Computed properties of Rb3K2HgSb2 (R-3m)

This crystal was built from Rb3K2AgSb2 (R-3m) by replacing Ag by Hg.

How was it computed?
Our DFT code relaxed the cell in r2SCAN, with our DFT code's soft PAW datasets, plane waves to 500 eV, Gaussian smearing of 0.1 eV. A copy was also relaxed with the hybrid HSE06 (our DFT code), PBEsol (our DFT code) and the machine-learned potential PET-OMAD-S.

Computing times, on virtual CPUs of a shared AMD EPYC server
Method | k-points | One run
r2SCAN (our DFT code) | 7×7×7 | 89 s on 1 CPU
r2SCAN (VASP) | 7×7×7 | not given
PBEsol (our DFT code) | 7×7×7 | 53 s on 1 CPU
r2SCAN+SOC (our DFT code) | 7×7×7 | 1.8 min on 2 CPUs
HSE06 (our DFT code) | 7×7×7 | 48 s on 16 CPUs
PET-OMAD-S | n/a | under 1 s on 1 CPU
One run is the wall time to compute the 8-atom cell from scratch, at fixed geometry with those k-points, plus any analysis of its bands, orbitals and charges, which differs between methods.

HSE06 tends to make a metal's bands too wide and its moments too large, so a GGA is often nearer to measurement. The density of states is a broadened average over interpolated bands, and can be 20% or more from the value at the Fermi level itself.

Where are the atoms?
{"space_group": "R-3m (No. 166, hexagonal axes)", "abc_angstrom": [6.134, 6.134, 31.058], "angles": [90, 90, 120], "sites": [["K", "6c", 0, 0, 0.282], ["Rb", "3a", 0, 0, 0], ["Rb", "6c", 0, 0, 0.1275], ["Hg", "3b", 0, 0, 0.5], ["Sb", "6c", 0, 0, 0.4078]]}

What does the calculation predict?
Method | Formation energy (eV/atom) | Volume per atom (Å³) | Bulk modulus (GPa) | Density of states at E_F (states/eV per atom)
r2SCAN | −0.457 | 42.17 | n/a | 0.56
HSE06 | −0.378 | 43.51 | n/a | 0.43
PBEsol | −0.345 | 40.88 | n/a | 0.48
PET-OMAD-S | −0.374 | 39.78 | 13 | n/a

It has no band gap in r2SCAN. It has none in HSE06 either.

What is known of its stability?
At 0 K, PET-OMAD-S finds no imaginary vibration in a supercell of 32 atoms.